Magnetic moments of Tm2Ho2HfNi15 (P4/mmm)

The starting structure is that of Ho4HfAl15 (P4/mmm), with the Ho on one of its sites replaced by Tm, and Al replaced by Ni.

Method
VASP relaxed the atoms and the lattice in PBE, with PBE PAW potentials (Ni_pv, Ho_3, Tm_3, Hf_pv), a 520 eV cutoff, Gaussian smearing of 0.1 eV and 7×7×2 k-points along the computed cell's own vectors. The spins are collinear and spin–orbit coupling is left out, so no moment has an orbital part. An atom's moment is the part within a sphere round it, so the atoms' moments needn't add up to the cell's.

Computing times, on virtual CPUs of a shared Intel Xeon server
Method | k-points | Work | Runs | Total CPU time
PBE (VASP) | 7×7×2 | 1 cell of 20 atoms, relaxed | 2 | 3.9 h
A total includes any relaxation, mostly from another method's geometry, and further runs for band edges, spin states, other properties or references, whose cells and meshes can differ.

The 4f electrons of Ho are frozen in the core, as in Ho³⁺, so no computed moment includes theirs. By Hund's rules the free ion has 10 μB, from spin and orbit together, and a crystal's field can lower that. The 4f electrons of Tm are frozen in the core, as in Tm³⁺, so no computed moment includes theirs. By Hund's rules the free ion has 7 μB, from spin and orbit together, and a crystal's field can lower that. The PBE formation energy is against the pure elements, each relaxed by the same method, and has no fitted corrections. In a test on known compounds, such values lay typically 0.05 eV per atom from measured enthalpies, and over 0.18 in one case of ten. It doesn't show whether the crystal is stable against other compounds.

Structure
The crystal is tetragonal, P4/mmm (No. 123), with a = 3.789 Å, c = 19.023 Å. These and the sites are of the conventional cell, and the computed one has 20 atoms.

Element | Site | Position | Spin moment in PBE, without the 4f electrons of Ho and Tm (μB)
Ni | 1c | 1/2, 1/2, 0 | 0.08
Ni | 2h | 1/2, 1/2, 0.1958 | 0.12
Ni | 2h | 1/2, 1/2, 0.3987 | 0.15
Ni | 4i | 0, 1/2, 0.0945 | 0.07
Ni | 4i | 0, 1/2, 0.2964 | 0.16
Ni | 2e | 0, 1/2, 1/2 | 0.17
Ho | 2g | 0, 0, 0.3981 | −0.05
Tm | 2g | 0, 0, 0.1963 | −0.04
Hf | 1a | 0, 0, 0 | −0.02

Results
Property | Method and value
Net spin moment of the 20-atom cell, without the 4f electrons of Ho and Tm | PBE gives 1.54 μB
Formation energy | PBE gives −0.342 eV/atom
Volume | PBE gives 13.65 Å³ per atom

In PBE the state given has parallel spins, and no gap or one of under 0.1 eV. Its spins started with sizes of 1.5 μB on Ni. The crystal was relaxed from a start with parallel spins. No other order was tried, so the true one is left open. The relaxation kept the symmetry of the atoms and their starting spins. Any distortions of under 0.02 Å were then averaged out.